Relaxed structures: FeTe2

The outermost plane of Te on both faces of a (010) film of FeTe2 was replaced by S or Se. The film has 9 atoms in its cell. They relaxed, at the in-plane lattice that an earlier step gave it.

A (010) film of FeTe2, about 9 Å thick, spin-polarized, relaxed in PBEsol (GPAW):
9
Lattice="3.834 0 0 0 5.1639 0 0 0 20.8815" pbc="T T F"
Te 0 3.809 6.318
Fe 1.917 2.602 7.432
Te 0 1.096 8.14
Te 1.917 3.756 9.596
Fe 0 0 10.441
Te 1.917 1.408 11.285
Te 0 4.068 12.742
Fe 1.917 2.562 13.449
Te 0 1.355 14.563

A (010) film of FeTe2, about 9 Å thick, with S for the outermost Te, spin-polarized, relaxed in PBEsol (GPAW):
9
Lattice="3.834 0 0 0 5.1639 0 0 0 21.2448" pbc="T T F"
S 0 3.459 6.976
Fe 1.917 2.683 7.642
Te 0 1.009 8.261
Te 1.917 3.771 9.815
Fe 0 0 10.622
Te 1.917 1.393 11.43
Te 0 4.155 12.984
Fe 1.917 2.481 13.603
S 0 1.705 14.269

A (010) film of FeTe2, about 9 Å thick, with Se for the outermost Te, spin-polarized, relaxed in PBEsol (GPAW):
9
Lattice="3.834 0 0 0 5.1639 0 0 0 21.2448" pbc="T T F"
Se 0 3.687 6.773
Fe 1.917 2.638 7.614
Te 0 1.061 8.298
Te 1.917 3.761 9.793
Fe 0 0 10.622
Te 1.917 1.403 11.452
Te 0 4.103 12.947
Fe 1.917 2.526 13.63
Se 0 1.476 14.471
